Computed properties of Hf2WS3Se3 (P3m1)

Hf2WS3Se3 was modelled from Hf2SnS3Se3 (P3m1; itself made from HfS2 by substitution) by replacing Sn by W.

Structure relaxed by rVV10 in a DFT program. Relaxed separately: r2SCAN+rVV10.

Computing times, on virtual CPUs of a shared AMD EPYC server
Method | k-points | One run
rVV10 | 10×10×2 | 52 s on 1 CPU
r2SCAN+rVV10 | 10×10×2 | 44 s on 1 CPU
HSE06 | 6×6×1 | 63 s on 2 CPUs
HISS | 6×6×1 | 81 s on 2 CPUs
One run is the wall time to compute the 9-atom cell from scratch, at fixed geometry with those k-points, plus any analysis of its bands, orbitals and charges, which differs between methods.

A machine-learned potential finds that this structure, once disturbed, distorts and gains at least 52 meV per atom. The formation energy's elemental references include the S8 molecule. The geometry comes from the rVV10 functional, which tends to make lattice constants too large, by up to about 3%.

Property | rVV10 | r2SCAN+rVV10
Formation energy (eV/atom) | −1.042 | −1.210
Volume per atom (Å³) | 22.66 | 22.11
Bulk modulus (GPa) | 40 | 40
Shear modulus (GPa) | 27 | 29
Highest TO phonon at Γ (cm⁻¹) | 328 | 347

It has no band gap in rVV10.

At 0 K, rVV10 finds no imaginary vibration at the zone centre.

The crystal is trigonal (P3m1). Its primitive cell in fractional coordinates:
a, b, c = 3.617, 3.617, 18.007 Å; α, β, γ = 90°, 90°, 120°
S 0.6667 0.3333 0.2386
S 0.3333 0.6667 0.0802
S 0.6667 0.3333 0.9262
Se 0.6667 0.3333 0.5808
Se 0.3333 0.6667 0.4128
Se 0.3333 0.6667 0.7657
W 0 0 0.0032
Hf 0 0 0.3192
Hf 0 0 0.6733

W has 6 S at 2.51 Å.